Crystal record: TiTa2Si2 (P4/mbm)

The starting structure is a calculated one from the Open Quantum Materials Database.

r2SCAN: meta-GGA DFT (our DFT code), gave the structure
PBEsol: plane-wave DFT (our DFT code), relaxed for itself

Computing times, on virtual CPUs of a shared AMD EPYC server
Method | k-points | One run
r2SCAN (our DFT code) | 5×5×8 | 31 s on 1 CPU
PBEsol (our DFT code) | 5×5×8 | 20 s on 1 CPU
r2SCAN+rVV10 (VASP) | 5×5×8 | not given
r2SCAN-L (VASP) | 5×5×8 | not given
HSE06 (our DFT code) | 5×5×8 | 55 s on 4 CPUs
One run is the wall time to compute the 10-atom cell from scratch, at fixed geometry with those k-points, plus any analysis of its bands, orbitals and charges, which differs between methods.

The resistivity is only the part that phonons cause in a perfect, ordered crystal, by the Boltzmann equation with harmonic phonons and no thermal expansion. In tests, half of 74 compounds measured 1.1 to 2 times r2SCAN's value, or 1.2 to 2.1 times PBEsol's, in part from their defects. A quarter measured more, carbides often several times as much, and a few about a third less than was computed. Spin-orbit coupling is left out, and can matter with Ta: in tests with Ta, W, Re, Ir and Pt, leaving it out put the resistivity 4 to 36% low. The mean over directions is the inverse of the mean conductivity, and is near a polycrystal's value.

The crystal is tetragonal (P4/mbm). Its primitive cell in POSCAR format:
TiTa2Si2
1.0
6.6261 0 0
0 6.6261 0
0 0 3.494
Si Ti Ta
4 2 4
Direct
0.3725 0.8725 0
0.6275 0.1275 0
0.1275 0.3725 0
0.8725 0.6275 0
0 0 0
0.5 0.5 0
0.172 0.672 0.5
0.828 0.328 0.5
0.328 0.172 0.5
0.672 0.828 0.5

Formation energy (eV/atom): r2SCAN gives −0.730, PBEsol gives −0.742
Volume per atom (Å³): r2SCAN gives 15.34, PBEsol gives 15.16
Resistivity from phonons at 300 K (mean over directions), in μΩ cm: r2SCAN gives 25.9, PBEsol gives 25.6
Bulk modulus (GPa): PBEsol gives 205

It has no band gap in r2SCAN, and the states at the Fermi level are mainly Ti d and Ta d. It has none in HSE06 either. BLYP in the program VASP disagrees on the formation energy, giving −0.456 eV/atom.

At 0 K, r2SCAN finds no imaginary vibration in a supercell of 160 atoms.